Crystal record: Ga6AlBN4As4 (P1)

Ga6AlBN4As4 was built from Ga3BN2As2 (Cm; itself made from GaN by substitution) by replacing 50% of the B by Al in an ordered pattern.

Method
The geometry is from r2SCAN (VASP, 520 eV cutoff). Values from PBEsol (VASP) and the machine-learned potential PET-OMat-S follow a separate relaxation.

Computing times, on virtual CPUs of a shared Intel Xeon server
Method | k-points | One run
r2SCAN (VASP) | 6×6×5 | 4.1 min on 16 CPUs
PBEsol (VASP) | 6×6×5 | 4.5 min on 8 CPUs
MS-PBEl (VASP) | 6×6×5 | 7.6 min on 8 CPUs
PET-OMat-S | n/a | under 1 s on 1 CPU
One run is the wall time to compute the 16-atom cell from scratch, at fixed geometry with those k-points, plus any analysis of its bands, orbitals and charges, which differs between methods.

Structure
The crystal is triclinic (P1). Its primitive cell in extended XYZ format, in Å:
16
Lattice="6.5343 1.7846 0.013 3.6586 -1.7661 5.3447 -0.0029 -7.1268 -0.0178" pbc="T T T"
Al 2.889 -5.352 0.647
B 2.819 -1.774 0.654
N 1.524 -5.311 1.906
N 1.701 -1.799 1.739
N 3.421 -7.093 4.057
N 3.405 -3.569 4.035
Ga 4.338 -5.326 3.657
Ga 4.291 -1.772 3.653
Ga 8.241 -5.284 3.007
Ga 8.247 -1.792 3.005
Ga 6.405 -0.067 0.728
Ga 6.317 -3.51 0.778
As 5.122 -5.386 1.423
As 4.833 -1.758 1.36
As 6.454 -5.167 4.71
As 6.416 -1.916 4.681

Properties
Property | r2SCAN | PBEsol | PET-OMat-S
Formation energy (eV/atom) | −0.273 | −0.200 | −0.170
Volume per atom (Å³) | 15.55 | 15.47 | 16.10
Bulk modulus (GPa) | n/a | n/a | 92

It has no band gap in r2SCAN.

Stability
At 0 K, PET-OMat-S finds no imaginary vibration in a supercell of 64 atoms. Its r2SCAN energy of mixing from Ga3BN2As2 and Ga3AlN2As2 in the Cm structure is +5 meV/atom.